Relaxed structures: CdZn4S3Se2

In CdZn4S3Se2, every Cd atom was replaced by Be, Mg, Hg or Pb. Each began in the structure of CdZn4S3Se2, and the atoms and the lattice relaxed within its symmetry.

BeZn4S3Se2 (I-4m2), relaxed in r2SCAN (VASP):
{"group": "I-4m2", "cell": {"a": 3.814, "c": 27.071}, "sites": [["Be", "2a", 0, 0, 0], ["S", "2d", 0, 0.5, 0.75], ["S", "4f", 0, 0.5, 0.1505], ["Se", "4f", 0, 0.5, 0.5454], ["Zn", "4e", 0, 0, 0.2003], ["Zn", "4e", 0, 0, 0.3991]]}

MgZn4S3Se2 (I-4m2), relaxed in r2SCAN (VASP):
{"group": "I-4m2", "cell": {"a": 3.917, "c": 27.857}, "sites": [["Mg", "2a", 0, 0, 0], ["S", "2d", 0, 0.5, 0.75], ["S", "4f", 0, 0.5, 0.1567], ["Se", "4f", 0, 0.5, 0.5576], ["Zn", "4e", 0, 0, 0.2034], ["Zn", "4e", 0, 0, 0.39]]}

HgZn4S3Se2 (I-4m2), relaxed in r2SCAN (VASP):
{"group": "I-4m2", "cell": {"a": 3.942, "c": 28.254}, "sites": [["Hg", "2a", 0, 0, 0], ["S", "2d", 0, 0.5, 0.75], ["S", "4f", 0, 0.5, 0.1587], ["Se", "4f", 0, 0.5, 0.5624], ["Zn", "4e", 0, 0, 0.2044], ["Zn", "4e", 0, 0, 0.3871]]}

PbZn4S3Se2 (I-4m2), unstable to distortion according to a learned potential, relaxed in r2SCAN (VASP):
{"group": "I-4m2", "cell": {"a": 3.957, "c": 29.736}, "sites": [["Pb", "2a", 0, 0, 0], ["S", "2d", 0, 0.5, 0.75], ["S", "4f", 0, 0.5, 0.1636], ["Se", "4f", 0, 0.5, 0.5722], ["Zn", "4e", 0, 0, 0.2069], ["Zn", "4e", 0, 0, 0.3798]]}

MgZn4S3Se2 (I-4m2), held on the lattice of CdZn4S3Se2, relaxed in PBEsol (VASP):
{"group": "I-4m2", "cell": {"a": 3.916, "c": 27.987}, "sites": [["Mg", "2a", 0, 0, 0], ["S", "2d", 0, 0.5, 0.75], ["S", "4f", 0, 0.5, 0.1569], ["Se", "4f", 0, 0.5, 0.5583], ["Zn", "4e", 0, 0, 0.2035], ["Zn", "4e", 0, 0, 0.3897]]}

MgZn4S3Se2 (I-4m2), held on the lattice of CdZn4S3Se2, relaxed in r2SCAN (VASP):
{"group": "I-4m2", "cell": {"a": 3.939, "c": 28.138}, "sites": [["Mg", "2a", 0, 0, 0], ["S", "2d", 0, 0.5, 0.75], ["S", "4f", 0, 0.5, 0.1566], ["Se", "4f", 0, 0.5, 0.5576], ["Zn", "4e", 0, 0, 0.2033], ["Zn", "4e", 0, 0, 0.3902]]}
